Relaxed structures: Y4Sc3InN8

One point defect at a time was put into Y4Sc3InN8: N vacancy (site 2 of 4); Sc vacancy (site 1 of 2). The perfect cell has 32 atoms. Its lattice was held, and the atoms relaxed.

Y4Sc3InN8 (P2/m), relaxed in r2SCAN:
{"group": "P2/m", "cell": {"a": 5.769, "b": 3.345, "c": 11.066, "beta": 99.45}, "sites": [["In", "1g", 0.5, 0, 0.5], ["N", "2m", 0.1222, 0, 0.3681], ["N", "2m", 0.3593, 0, 0.1267], ["N", "2n", 0.1148, 0.5, 0.8784], ["N", "2n", 0.3867, 0.5, 0.6273], ["Sc", "1a", 0, 0, 0], ["Sc", "2n", 0.2418, 0.5, 0.2469], ["Y", "1e", 0.5, 0.5, 0], ["Y", "1f", 0, 0.5, 0.5], ["Y", "2m", 0.255, 0, 0.7501]]}

Y4Sc3InN8 (P2/m), relaxed in r2SCAN+D3(BJ):
{"group": "P2/m", "cell": {"a": 5.747, "b": 3.333, "c": 11.026, "beta": 99.47}, "sites": [["In", "1g", 0.5, 0, 0.5], ["N", "2m", 0.1226, 0, 0.3681], ["N", "2m", 0.3593, 0, 0.1267], ["N", "2n", 0.1146, 0.5, 0.8784], ["N", "2n", 0.3868, 0.5, 0.6274], ["Sc", "1a", 0, 0, 0], ["Sc", "2n", 0.2423, 0.5, 0.247], ["Y", "1e", 0.5, 0.5, 0], ["Y", "1f", 0, 0.5, 0.5], ["Y", "2m", 0.2548, 0, 0.7502]]}

A neutral N vacancy (site 2 of 4) in Y4Sc3InN8 (P2/m), 32-atom cell, relaxed in r2SCAN:
31
Lattice="-5.7686 3.3453 -0.0279 5.7686 3.3453 0.0279 1.8702 3.3453 -10.9073" pbc="T T T"
Y -0.976 5.018 -10.892
Sc 1.854 3.414 -10.839
Sc 1.854 6.622 -10.839
N 0.981 5.018 -9.598
N 1.004 8.363 -9.595
N -2.064 6.687 -9.546
N 3.705 6.694 -9.518
Sc 2.824 5.018 -8.189
Y -0.071 6.694 -8.184
Y 5.698 6.687 -8.156
Sc 2.802 8.363 -8.23
N 1.894 3.345 -6.876
N 1.894 6.691 -6.876
N -1.06 5.018 -6.839
N 4.712 5.018 -6.823
In 3.814 3.354 -5.463
Y 0.936 5.018 -5.457
In 3.814 6.682 -5.463
Y 6.685 5.018 -5.442
N -2.85 5.018 -4.053
N 2.924 5.018 -4.053
N -0.02 3.362 -4.01
N -0.02 6.674 -4.01
Y -3.813 3.369 -2.776
Sc -1.016 5.018 -2.802
Sc -0.928 1.673 -2.667
Y 1.955 3.322 -2.748
N -1.828 3.342 -1.404
N 3.94 3.349 -1.376
N 0.891 1.673 -1.324
Y -2.863 5.018 -0.028

A neutral N vacancy (site 2 of 4) in Y4Sc3InN8 (P2/m), 32-atom cell, relaxed in PBEsol:
31
Lattice="-5.7266 3.3238 -0.0318 5.7266 3.3238 0.0318 1.8488 3.3238 -10.8331" pbc="T T T"
Sc 1.834 3.392 -10.766
Y -0.976 4.986 -10.821
Sc 1.834 6.579 -10.766
N 0.966 4.986 -9.539
N -2.06 6.644 -9.485
N 3.667 6.651 -9.453
N 0.992 8.309 -9.535
Sc 2.771 8.309 -8.175
Sc 2.794 4.986 -8.135
Y 5.647 6.644 -8.099
Y -0.08 6.651 -8.13
N 1.868 3.323 -6.835
N -1.055 4.986 -6.802
N 4.674 4.986 -6.782
N 1.868 6.649 -6.835
In 3.782 3.331 -5.422
Y 0.927 4.986 -5.421
Y 6.631 4.986 -5.401
In 3.782 6.64 -5.422
N -0.016 3.341 -3.976
N -2.835 4.986 -4.017
N 2.9 4.986 -4.016
N -0.016 6.63 -3.976
Y -3.785 3.346 -2.757
Sc -1.006 4.986 -2.781
Y 1.942 3.301 -2.726
Sc -0.918 1.662 -2.645
N -1.812 3.32 -1.394
N 3.915 3.328 -1.363
N 0.884 1.662 -1.312
Y -2.842 4.986 -0.03

A neutral N vacancy (site 2 of 4) in Y4Sc3InN8 (P2/m), 32-atom cell, relaxed in r2SCAN+D3(BJ):
31
Lattice="-5.7473 3.3333 -0.0268 5.7473 3.3333 0.0268 1.8651 3.3333 -10.8672" pbc="T T T"
Y -0.972 5 -10.853
Sc 1.849 3.4 -10.802
Sc 1.849 6.6 -10.802
N 0.979 5 -9.563
N 1.003 8.333 -9.562
N -2.055 6.663 -9.511
N 3.692 6.67 -9.484
Sc 2.816 5 -8.159
Y -0.068 6.67 -8.155
Sc 2.795 8.333 -8.198
Y 5.679 6.663 -8.128
N 1.89 3.333 -6.851
N 1.89 6.667 -6.851
N -1.055 5 -6.814
N 4.695 5 -6.798
In 3.801 3.341 -5.442
Y 0.934 5 -5.437
Y 6.662 5 -5.423
In 3.801 6.659 -5.442
N -0.022 3.349 -3.995
N -2.839 5 -4.038
N 2.915 5 -4.037
N -0.022 6.651 -3.995
Y -3.801 3.356 -2.763
Sc -1.011 5 -2.787
Sc -0.926 1.667 -2.66
Y 1.947 3.311 -2.736
N -1.82 3.331 -1.398
N 3.927 3.336 -1.372
N 0.887 1.667 -1.319
Y -2.853 5 -0.026

A neutral Sc vacancy (site 1 of 2) in Y4Sc3InN8 (P2/m), 32-atom cell, spin-polarized, relaxed in r2SCAN:
{"group": "C2/m", "cell": {"a": 11.537, "b": 6.691, "c": 11.609, "beta": 109.9}, "sites": [["In", "2c", 0, 0, 0.5], ["In", "2d", 0, 0.5, 0.5], ["N", "4i", 0.1192, 0.5, 0.8746], ["N", "4i", 0.1212, 0.5, 0.3712], ["N", "4i", 0.1217, 0, 0.3675], ["N", "4i", 0.1228, 0, 0.8616], ["N", "8j", 0.1207, 0.2527, 0.6259], ["N", "8j", 0.1233, 0.2692, 0.1303], ["Sc", "2b", 0, 0.5, 0], ["Sc", "8j", 0.0002, 0.2475, 0.7562], ["Y", "4e", 0.25, 0.25, 0], ["Y", "4f", 0.25, 0.25, 0.5], ["Y", "4i", 0.2449, 0, 0.2442], ["Y", "4i", 0.2469, 0, 0.7453]]}

A neutral Sc vacancy (site 1 of 2) in Y4Sc3InN8 (P2/m), 32-atom cell, spin-polarized, relaxed in PBEsol (doubtful):
{"group": "C2/m", "cell": {"a": 11.453, "b": 6.648, "c": 11.536, "beta": 109.96}, "sites": [["In", "2c", 0, 0, 0.5], ["In", "2d", 0, 0.5, 0.5], ["N", "4i", 0.1185, 0.5, 0.8749], ["N", "4i", 0.1216, 0.5, 0.3707], ["N", "4i", 0.1223, 0, 0.3668], ["N", "4i", 0.1224, 0, 0.8617], ["N", "8j", 0.1205, 0.2534, 0.6263], ["N", "8j", 0.1237, 0.269, 0.1304], ["Sc", "2b", 0, 0.5, 0], ["Sc", "8j", 0.0003, 0.2469, 0.2425], ["Y", "4e", 0.25, 0.25, 0], ["Y", "4f", 0.25, 0.25, 0.5], ["Y", "4i", 0.2446, 0, 0.2431], ["Y", "4i", 0.2469, 0, 0.746]]}

A neutral Sc vacancy (site 1 of 2) in Y4Sc3InN8 (P2/m), 32-atom cell, spin-polarized, relaxed in r2SCAN+D3(BJ):
{"group": "C2/m", "cell": {"a": 11.495, "b": 6.667, "c": 11.565, "beta": 109.88}, "sites": [["In", "2c", 0, 0, 0.5], ["In", "2d", 0, 0.5, 0.5], ["N", "4i", 0.1191, 0.5, 0.8744], ["N", "4i", 0.121, 0.5, 0.3711], ["N", "4i", 0.1215, 0, 0.3677], ["N", "4i", 0.1227, 0, 0.8619], ["N", "8j", 0.1206, 0.2527, 0.626], ["N", "8j", 0.1231, 0.2689, 0.13], ["Sc", "2b", 0, 0.5, 0], ["Sc", "8j", 0.0003, 0.2477, 0.7561], ["Y", "4e", 0.25, 0.25, 0], ["Y", "4f", 0.25, 0.25, 0.5], ["Y", "4i", 0.2446, 0, 0.244], ["Y", "4i", 0.247, 0, 0.7454]]}
